Relaxed structures: In4P3Sb

One point defect at a time was put into In4P3Sb: P vacancy (site 3 of 3); Sb vacancy; P-on-Sb antisite. The perfect cell has 32 atoms. Its lattice was held, and the atoms relaxed.

In4P3Sb (R3m), relaxed in r2SCAN+D3(BJ):
{"group": "R3m", "cell": {"a": 4.265, "c": 41.998}, "sites": [["In", "3a", 0, 0, 0.2518], ["In", "3a", 0, 0, 0.5054], ["In", "3a", 0, 0, 0.7441], ["In", "3a", 0, 0, 0.9982], ["P", "3a", 0, 0, 0.191], ["P", "3a", 0, 0, 0.6837], ["P", "3a", 0, 0, 0.9374], ["Sb", "3a", 0, 0, 0.4385]]}

A neutral P vacancy (site 3 of 3) in In4P3Sb (R3m), 32-atom cell, spin-polarized, relaxed in r2SCAN:
{"group": "R3m", "cell": {"a": 8.572, "c": 42.192}, "sites": [["In", "3a", 0, 0, 0.0059], ["In", "3a", 0, 0, 0.2147], ["In", "3a", 0, 0, 0.4991], ["In", "3a", 0, 0, 0.7523], ["In", "9b", 0.0007, 0.5003, 0.753], ["In", "9b", 0.0021, 0.5011, 0.5017], ["In", "9b", 0.0041, 0.502, 0.0042], ["In", "9b", 0.0145, 0.5072, 0.247], ["P", "3a", 0, 0, 0.4384], ["P", "3a", 0, 0, 0.6893], ["P", "9b", 0.0031, 0.5016, 0.1863], ["P", "9b", 0.1668, 0.3335, 0.0251], ["P", "9b", 0.1673, 0.3346, 0.7732], ["Sb", "3a", 0, 0, 0.9389], ["Sb", "9b", 0.0491, 0.5245, 0.9355]]}

A neutral P vacancy (site 3 of 3) in In4P3Sb (R3m), 32-atom cell, spin-polarized, relaxed in PBEsol:
{"group": "R3m", "cell": {"a": 8.525, "c": 41.997}, "sites": [["In", "3a", 0, 0, 0.006], ["In", "3a", 0, 0, 0.2118], ["In", "3a", 0, 0, 0.4992], ["In", "3a", 0, 0, 0.7522], ["In", "9b", 0.0005, 0.5002, 0.7531], ["In", "9b", 0.0036, 0.5018, 0.5016], ["In", "9b", 0.0044, 0.5022, 0.0042], ["In", "9b", 0.0176, 0.5088, 0.2475], ["P", "3a", 0, 0, 0.4384], ["P", "3a", 0, 0, 0.6891], ["P", "9b", 0.0036, 0.5018, 0.1867], ["P", "9b", 0.1667, 0.3334, 0.0251], ["P", "9b", 0.1671, 0.3342, 0.7732], ["Sb", "3a", 0, 0, 0.9389], ["Sb", "9b", 0.0584, 0.5292, 0.9355]]}

A neutral P vacancy (site 3 of 3) in In4P3Sb (R3m), 32-atom cell, spin-polarized, relaxed in r2SCAN+D3(BJ):
{"group": "R3m", "cell": {"a": 8.53, "c": 41.998}, "sites": [["In", "3a", 0, 0, 0.0009], ["In", "3a", 0, 0, 0.2857], ["In", "3a", 0, 0, 0.4941], ["In", "3a", 0, 0, 0.7476], ["In", "9b", 0.1669, 0.3339, 0.3315], ["In", "9b", 0.167, 0.3341, 0.0803], ["In", "9b", 0.1687, 0.3374, 0.8292], ["In", "9b", 0.1743, 0.3486, 0.5863], ["P", "3a", 0, 0, 0.0617], ["P", "3a", 0, 0, 0.8106], ["P", "9b", 0.0002, 0.5001, 0.8083], ["P", "9b", 0.0014, 0.5007, 0.06], ["P", "9b", 0.1682, 0.3363, 0.6471], ["Sb", "3a", 0, 0, 0.5611], ["Sb", "9b", 0.1919, 0.3839, 0.8978]]}

A neutral Sb vacancy in In4P3Sb (R3m), 32-atom cell, spin-polarized, relaxed in r2SCAN:
{"group": "R3m", "cell": {"a": 8.572, "c": 42.192}, "sites": [["In", "3a", 0, 0, 0.0155], ["In", "3a", 0, 0, 0.2463], ["In", "3a", 0, 0, 0.5017], ["In", "3a", 0, 0, 0.7514], ["In", "9b", 0.1674, 0.3348, 0.8313], ["In", "9b", 0.1683, 0.3366, 0.0852], ["In", "9b", 0.1697, 0.3394, 0.3354], ["In", "9b", 0.1985, 0.3969, 0.579], ["P", "3a", 0, 0, 0.1846], ["P", "3a", 0, 0, 0.439], ["P", "3a", 0, 0, 0.6905], ["P", "9b", 0.167, 0.334, 0.7701], ["P", "9b", 0.1693, 0.3386, 0.5179], ["P", "9b", 0.17, 0.3401, 0.0233], ["Sb", "9b", 0.1741, 0.3482, 0.2687]]}

A neutral Sb vacancy in In4P3Sb (R3m), 32-atom cell, spin-polarized, relaxed in PBEsol:
{"group": "R3m", "cell": {"a": 8.525, "c": 41.997}, "sites": [["In", "3a", 0, 0, 0.0156], ["In", "3a", 0, 0, 0.2468], ["In", "3a", 0, 0, 0.502], ["In", "3a", 0, 0, 0.7515], ["In", "9b", 0.1678, 0.3356, 0.8313], ["In", "9b", 0.1684, 0.3367, 0.0851], ["In", "9b", 0.1699, 0.3398, 0.3353], ["In", "9b", 0.2003, 0.4006, 0.5789], ["P", "3a", 0, 0, 0.185], ["P", "3a", 0, 0, 0.4392], ["P", "3a", 0, 0, 0.6906], ["P", "9b", 0.1671, 0.3342, 0.7701], ["P", "9b", 0.1695, 0.339, 0.5179], ["P", "9b", 0.1705, 0.341, 0.0232], ["Sb", "9b", 0.1756, 0.3512, 0.2685]]}

A neutral Sb vacancy in In4P3Sb (R3m), 32-atom cell, spin-polarized, relaxed in r2SCAN+D3(BJ):
{"group": "R3m", "cell": {"a": 8.53, "c": 41.998}, "sites": [["In", "3a", 0, 0, 0.2486], ["In", "3a", 0, 0, 0.4979], ["In", "3a", 0, 0, 0.7535], ["In", "3a", 0, 0, 0.9852], ["In", "9b", 0.0014, 0.5007, 0.502], ["In", "9b", 0.0033, 0.5017, 0.2482], ["In", "9b", 0.0062, 0.5031, 0.9982], ["In", "9b", 0.0677, 0.5339, 0.754], ["P", "3a", 0, 0, 0.3095], ["P", "3a", 0, 0, 0.5609], ["P", "3a", 0, 0, 0.8153], ["P", "9b", 0.0007, 0.5004, 0.5632], ["P", "9b", 0.0056, 0.5028, 0.8152], ["P", "9b", 0.0068, 0.5034, 0.3102], ["Sb", "9b", 0.0163, 0.5082, 0.0648]]}

A neutral P-on-Sb antisite in In4P3Sb (R3m), 32-atom cell, relaxed in r2SCAN:
{"group": "R3m", "cell": {"a": 8.572, "c": 42.192}, "sites": [["In", "3a", 0, 0, 0.0005], ["In", "3a", 0, 0, 0.244], ["In", "3a", 0, 0, 0.4997], ["In", "3a", 0, 0, 0.7514], ["In", "9b", 0.0011, 0.5005, 0.4983], ["In", "9b", 0.0013, 0.5006, 0.7513], ["In", "9b", 0.0014, 0.5007, 0.0051], ["In", "9b", 0.176, 0.352, 0.5796], ["P", "3a", 0, 0, 0.1836], ["P", "3a", 0, 0, 0.4378], ["P", "3a", 0, 0, 0.6906], ["P", "3a", 0, 0, 0.9375], ["P", "9b", 0.0004, 0.5002, 0.4373], ["P", "9b", 0.0039, 0.5019, 0.6899], ["P", "9b", 0.1683, 0.3365, 0.5185], ["Sb", "9b", 0.167, 0.334, 0.2716]]}

A neutral P-on-Sb antisite in In4P3Sb (R3m), 32-atom cell, relaxed in PBEsol:
{"group": "R3m", "cell": {"a": 8.525, "c": 41.997}, "sites": [["In", "3a", 0, 0, 0.0005], ["In", "3a", 0, 0, 0.2439], ["In", "3a", 0, 0, 0.4997], ["In", "3a", 0, 0, 0.7514], ["In", "9b", 0.0011, 0.5005, 0.4983], ["In", "9b", 0.0013, 0.5006, 0.7513], ["In", "9b", 0.0015, 0.5007, 0.0052], ["In", "9b", 0.1761, 0.3522, 0.5795], ["P", "3a", 0, 0, 0.1835], ["P", "3a", 0, 0, 0.4378], ["P", "3a", 0, 0, 0.6906], ["P", "3a", 0, 0, 0.9376], ["P", "9b", 0.0004, 0.5002, 0.4373], ["P", "9b", 0.004, 0.502, 0.6899], ["P", "9b", 0.1682, 0.3365, 0.5185], ["Sb", "9b", 0.1671, 0.3342, 0.2717]]}

A neutral P-on-Sb antisite in In4P3Sb (R3m), 32-atom cell, relaxed in r2SCAN+D3(BJ):
{"group": "R3m", "cell": {"a": 8.53, "c": 41.998}, "sites": [["In", "3a", 0, 0, 0.2486], ["In", "3a", 0, 0, 0.5003], ["In", "3a", 0, 0, 0.7561], ["In", "3a", 0, 0, 0.9995], ["In", "9b", 0.0187, 0.5094, 0.7538], ["In", "9b", 0.1672, 0.3344, 0.8351], ["In", "9b", 0.1673, 0.3346, 0.582], ["In", "9b", 0.1674, 0.3348, 0.3282], ["P", "3a", 0, 0, 0.0624], ["P", "3a", 0, 0, 0.3094], ["P", "3a", 0, 0, 0.5622], ["P", "3a", 0, 0, 0.8165], ["P", "9b", 0.0031, 0.5016, 0.8148], ["P", "9b", 0.1669, 0.3337, 0.896], ["P", "9b", 0.1687, 0.3374, 0.6434], ["Sb", "9b", 0.0007, 0.5004, 0.0617]]}
